Crystal record: Sc3PtRh2Ga3 (P-62m)

This crystal was built from Sc3RuRh2Ga3 (P-62m) by replacing Ru by Pt.

Our DFT code relaxed the cell in r2SCAN, with our DFT code's soft PAW datasets, plane waves to 500 eV, Gaussian smearing of 0.1 eV. That geometry also served for the hybrid HSE06 (our DFT code). A copy was also relaxed with PBEsol (our DFT code) and the machine-learned potential PET-OMAD-S.

Computing times, on virtual CPUs of a shared AMD EPYC server
Method | k-points | One run
r2SCAN (our DFT code) | 5×5×10 | 54 s on 1 CPU
PBEsol (our DFT code) | 5×5×10 | 28 s on 1 CPU
v2-sregTM (VASP) | 5×5×10 | not given
MS2 (GPAW) | 5×5×10 | not given
HSE06 (our DFT code) | 5×5×10 | 74 s on 6 CPUs
PET-OMAD-S | n/a | under 1 s on 1 CPU
PBEsol+DMFT (w2dynamics) | 12×6×6 | not given
One run is the wall time to compute the 9-atom cell from scratch, at fixed geometry with those k-points, plus any analysis of its bands, orbitals and charges, which differs between methods. DMFT's k-points and times are for primitive cells, which can have fewer atoms, and one run covers its bands and all the iterations of its loop.

HSE06 tends to make a metal's bands too wide and its moments too large, so a GGA is often nearer to measurement. The density of states is a broadened average over interpolated bands, and can be 20% or more from the value at the Fermi level itself.

The crystal is hexagonal (P-62m). Its primitive cell in fractional coordinates:
a, b, c = 7.084, 7.084, 3.51 Å; α, β, γ = 90°, 90°, 120°
Sc 0 0.5989 0
Sc 0.5989 0 0
Sc 0.4011 0.4011 0
Ga 0 0.2699 0.5
Ga 0.2699 0 0.5
Ga 0.7301 0.7301 0.5
Pt 0 0 0
Rh 0.6667 0.3333 0.5
Rh 0.3333 0.6667 0.5

At 0 K, PBEsol finds an imaginary vibration in a supercell of 144 atoms, which may only come from too few k-points.

Property | Method and value
Formation energy (eV/atom) | r2SCAN gives −0.985, PBEsol gives −0.927, PET-OMAD-S gives −0.933
Volume per atom (Å³) | r2SCAN gives 16.95, PBEsol gives 16.62, PET-OMAD-S gives 16.55
Bulk modulus (GPa) | PBEsol gives 134, PET-OMAD-S gives 127
Density of states at E_F (states/eV per atom) | r2SCAN gives 0.64, HSE06 gives 0.52, PBEsol gives 0.68
Highest phonon at Γ (cm⁻¹) | PBEsol gives 247, PET-OMAD-S gives 243

It has no band gap in r2SCAN. It has none in HSE06 either. Dynamical mean-field theory (PBEsol+DMFT in w2dynamics; U = 4.5 eV and J = 0.67 eV on Rh d) describes the paramagnet at 600 K. Such results depend on U and J. The paramagnet is a Fermi liquid. It has a mass enhancement of 1.0 and no large unscreened d moment.